Relaxed structures: Mo3CP2

The amount of Ta in Mo3CP2 was varied, by putting it in place of one Mo atom in cells of 24 and 12 atoms. In each cell the atoms and the lattice relaxed.

Ta substituting for Mo in Mo3CP2 (R32), 8.33% Ta, relaxed in PBEsol:
24
Lattice="3.1351 -5.4301 3.0591 3.1272 5.4179 3.0454 -6.2557 0.0007 3.0454" pbc="T T T"
P 1.583 -0.919 1.648
C -0.001 1.806 1.553
Ta -6.137 0.069 3.045
Mo 1.565 2.58 3.048
Mo -1.448 2.776 3.045
Mo 1.57 -2.852 3.053
Mo -1.44 -2.65 3.054
Mo -3.122 -0.122 3.058
Mo -0.123 0.064 3.055
P 1.571 -0.909 4.476
P -3.13 1.812 4.478
P 1.544 4.499 4.494
C -1.563 -0.91 4.575
C 3.135 1.803 4.575
P 0.011 -3.628 4.672
P 4.674 -0.924 4.656
P 0.005 1.804 4.674
Mo -1.66 -2.654 6.092
Mo 0 -0.15 6.095
Mo -3.008 0.067 6.096
Mo 3.023 0.054 6.102
Mo -1.678 2.774 6.097
P 0.002 1.819 7.502
C 1.57 -0.915 7.597

Ta substituting for Mo in Mo3CP2 (R32), 16.7% Ta, relaxed in PBEsol:
12
Lattice="-0.009 5.4415 -0.0133 4.708 -2.7286 0.0133 -1.5809 2.7383 -6.1252" pbc="T T T"
Mo -0.12 5.516 -6.121
P 1.534 4.526 -4.678
C 3.131 1.818 -4.562
P 0.015 1.805 -4.478
Mo 3.01 0.073 -3.067
Mo 1.683 2.797 -3.063
Mo -0.012 5.309 -3.058
P -0.01 1.849 -1.647
C 1.559 4.54 -1.563
P 3.105 1.804 -1.447
Mo 3.136 -0.124 -0.004
Ta 0.119 0.069 0
